Relaxed structures: ZrTi4

Films of ZrTi4 were cut with (001), (100), (110) or (101) faces. Each has the bulk's composition, and bare surfaces. Indices refer to the conventional cell of the ordered crystal (I4/m). On the cubic axes of the simpler crystal in which Ti and Zr aren't told apart, (001) is of the type {100}, (100) is of the type {310}, (110) is of the type {210} and (101) is of the type {531}. The in-plane lattice was held at the bulk's, and all atoms relaxed.

ZrTi4 (I4/m), relaxed in PBEsol:
{"group": "I4/m", "cell": {"a": 6.557, "c": 4.134}, "sites": [["Ti", "8h", 0.0928, 0.6924, 0.5], ["Zr", "2a", 0, 0, 0]]}

The (001) surface of ZrTi4 (I4/m), 8.3 Å film, relaxed in r2SCAN:
20
Lattice="6.6428 0 0 0 6.6428 0 0 0 19.192" pbc="T T F"
Zr 3.321 3.321 6.393
Ti 1.962 0.608 6.594
Ti 6.035 1.962 6.594
Ti 0.608 4.681 6.594
Ti 4.681 6.035 6.594
Ti 3.907 1.301 8.396
Ti 1.301 2.736 8.396
Ti 5.342 3.907 8.396
Ti 2.736 5.342 8.396
Zr 0 0 8.622
Zr 3.321 3.321 10.57
Ti 2.02 0.585 10.796
Ti 6.057 2.02 10.796
Ti 0.585 4.622 10.796
Ti 4.622 6.057 10.796
Ti 3.93 1.359 12.598
Ti 1.359 2.713 12.598
Ti 5.284 3.93 12.598
Ti 2.713 5.284 12.598
Zr 0 0 12.799

The (001) surface of ZrTi4 (I4/m), 8.3 Å film, relaxed in PBEsol:
20
Lattice="6.5569 0 0 0 6.5569 0 0 0 19.192" pbc="T T F"
Zr 3.278 3.278 6.452
Ti 1.949 0.608 6.631
Ti 5.949 1.949 6.631
Ti 0.608 4.608 6.631
Ti 4.608 5.949 6.631
Ti 3.853 1.274 8.444
Ti 1.274 2.704 8.444
Ti 5.282 3.853 8.444
Ti 2.704 5.282 8.444
Zr 0 0 8.63
Zr 3.278 3.278 10.562
Ti 2.004 0.575 10.748
Ti 5.982 2.004 10.748
Ti 0.575 4.553 10.748
Ti 4.553 5.982 10.748
Ti 3.886 1.33 12.561
Ti 1.33 2.67 12.561
Ti 5.227 3.886 12.561
Ti 2.67 5.227 12.561
Zr 0 0 12.74

The (100) surface of ZrTi4 (I4/m), 13.1 Å film, relaxed in r2SCAN:
20
Lattice="4.1895 0 0 0 6.6428 0 0 0 25.3657" pbc="T T F"
Ti 2.095 0.474 6.565
Ti 0 5.38 7.293
Zr 2.095 3.294 7.691
Ti 0 1.284 8.324
Ti 2.095 5.979 9.004
Ti 0 3.911 9.703
Ti 2.095 2.05 10.351
Zr 0 6.634 11.017
Ti 2.095 4.587 11.668
Ti 0 2.687 12.299
Ti 2.095 0.634 13.067
Ti 0 5.377 13.698
Zr 2.095 3.331 14.349
Ti 0 1.271 15.014
Ti 2.095 6.053 15.663
Ti 0 3.985 16.362
Ti 2.095 2.037 17.042
Zr 0 0.028 17.675
Ti 2.095 4.585 18.072
Ti 0 2.847 18.8

The (100) surface of ZrTi4 (I4/m), 13.1 Å film, relaxed in PBEsol:
20
Lattice="4.1334 0 0 0 6.5569 0 0 0 25.3657" pbc="T T F"
Ti 2.067 0.475 6.645
Ti 0 5.301 7.349
Zr 2.067 3.242 7.744
Ti 0 1.263 8.374
Ti 2.067 5.889 9.056
Ti 0 3.86 9.736
Ti 2.067 2.017 10.374
Zr 0 6.548 11.037
Ti 2.067 4.529 11.682
Ti 0 2.652 12.305
Ti 2.067 0.626 13.061
Ti 0 5.306 13.684
Zr 2.067 3.288 14.329
Ti 0 1.261 14.992
Ti 2.067 5.976 15.63
Ti 0 3.947 16.31
Ti 2.067 2.015 16.992
Zr 0 0.036 17.622
Ti 2.067 4.535 18.017
Ti 0 2.803 18.721

The (110) surface of ZrTi4 (I4/m), 13.9 Å film, relaxed in r2SCAN:
15
Lattice="4.1895 0 0 -2.0948 4.6972 0 0 0 25.9952" pbc="T T F"
Ti 0 1.302 6.576
Ti 2.095 2.834 7.627
Zr 2.095 0.005 8.126
Ti 0 1.902 9.275
Ti 2.095 3.735 10.23
Ti 2.095 1.012 11.07
Ti 0 2.791 12.072
Zr 0 0 12.998
Ti 2.095 1.906 13.923
Ti 0 3.686 14.926
Ti 0 0.962 15.765
Ti 2.095 2.796 16.72
Zr 0 4.692 17.87
Ti 0 1.863 18.368
Ti 2.095 3.395 19.419

The (110) surface of ZrTi4 (I4/m), 13.9 Å film, relaxed in PBEsol:
15
Lattice="4.1334 0 0 -2.0667 4.6364 0 0 0 25.9952" pbc="T T F"
Ti 0 1.258 6.655
Ti 2.067 2.803 7.671
Zr 2.067 0.016 8.199
Ti 0 1.89 9.323
Ti 2.067 3.688 10.263
Ti 2.067 0.97 11.077
Ti 0 2.756 12.08
Zr 0 0 12.998
Ti 2.067 1.881 13.915
Ti 0 3.666 14.918
Ti 0 0.948 15.733
Ti 2.067 2.746 16.672
Zr 0 4.621 17.796
Ti 0 1.834 18.324
Ti 2.067 3.378 19.34

The (101) surface of ZrTi4 (I4/m), 10.5 Å film, relaxed in r2SCAN:
15
Lattice="5.1431 -0.0018 0 -0.8514 5.0721 0 0 0 22.8345" pbc="T T F"
Ti 1.88 1.149 6.801
Ti 4.371 0 7.334
Zr 0.896 3.582 7.858
Ti 3.478 2.315 8.589
Ti 0.77 1.002 9.364
Ti 2.56 4.83 9.904
Ti -0.005 3.587 10.705
Zr 2.548 2.195 11.417
Ti -0.042 0.804 12.13
Ti 1.685 4.632 12.93
Ti 4.326 3.387 13.471
Ti 1.618 2.074 14.245
Zr 4.2 0.807 14.977
Ti 0.726 4.389 15.5
Ti 3.216 3.24 16.033

The (101) surface of ZrTi4 (I4/m), 10.5 Å film, relaxed in PBEsol:
15
Lattice="5.0762 -0.0014 0 -0.84 5.0062 0 0 0 22.8345" pbc="T T F"
Ti 1.867 1.101 6.882
Ti 3.493 5.002 7.39
Zr 0.885 3.508 7.889
Ti 3.435 2.297 8.638
Ti 0.753 0.994 9.407
Ti 2.508 4.767 9.92
Ti -0.004 3.536 10.708
Zr 2.515 2.166 11.417
Ti -0.042 0.799 12.127
Ti 1.682 4.572 12.914
Ti 4.278 3.338 13.428
Ti 1.595 2.035 14.196
Zr 4.145 0.824 14.945
Ti 0.697 4.337 15.444
Ti 3.163 3.232 15.952
